SrCa3Ag6Al2 (R3m)

This crystal was modelled from Ca2Mg3Ga (R-3m) by replacing 25% of the Ca by Sr in an ordered pattern, then replacing Mg by Ag, then replacing Ga by Al.

Structure relaxed by r2SCAN in a DFT program. Relaxed separately: the hybrid HSE06, PBEsol and the machine-learned potential PET-MAD-S 1.6.

Computing times, on virtual CPUs of a shared AMD EPYC server
Method | k-points | One run
r2SCAN | 6×6×6 | 2 min on 1 CPU
PBEsol | 6×6×6 | 63 s on 1 CPU
r2SCAN+SOC | 6×6×6 | 2.6 min on 2 CPUs
HSE06 | 6×6×6 | 87 s on 12 CPUs
PET-MAD-S 1.6 | n/a | under 1 s on 1 CPU
One run is the wall time to compute the 12-atom cell from scratch, at fixed geometry with those k-points, plus any analysis of its bands, orbitals and charges, which differs between methods.

HSE06 tends to make a metal's bands too wide and its moments too large, so a GGA is often nearer to measurement. The density of states is a broadened average over interpolated bands, and can be 20% or more from the value at the Fermi level itself.

The crystal is trigonal (R3m). Its primitive cell in extended XYZ format, in Å:
12
Lattice="-5.8218 0 0 -2.9109 -5.0418 0 2.9109 -1.6806 9.0096" pbc="T T T"
Ag -5.822 -1.686 2.218
Ag 0 -5.044 6.788
Ag -7.272 -4.199 2.218
Ag 1.457 -2.52 6.788
Ag -4.371 -4.199 2.218
Ag -1.457 -2.52 6.788
Sr -2.911 -5.042 5.073
Ca -2.911 -1.681 0.525
Ca -2.911 -5.042 8.516
Ca -2.911 -1.681 3.932
Al -2.911 -1.681 9.009
Al -5.822 -3.361 4.487

At 0 K, r2SCAN finds no imaginary vibration at the zone centre.

Property | Method and value
Formation energy (eV/atom) | r2SCAN gives −0.285, HSE06 gives −0.262, PBEsol gives −0.308, PET-MAD-S 1.6 gives −0.274
Volume per atom (Å³) | r2SCAN gives 22.04, HSE06 gives 22.72, PBEsol gives 21.34, PET-MAD-S 1.6 gives 22.28
Bulk modulus (GPa) | PBEsol gives 63, PET-MAD-S 1.6 gives 51
Density of states within 0.4 eV of E_F (states/eV per atom) | r2SCAN gives 0.48, HSE06 gives 0.43, PBEsol gives 0.51
Highest phonon at Γ (cm⁻¹) | r2SCAN gives 227, PBEsol gives 240, PET-MAD-S 1.6 gives 219

It has no band gap in r2SCAN. It has none in HSE06 either.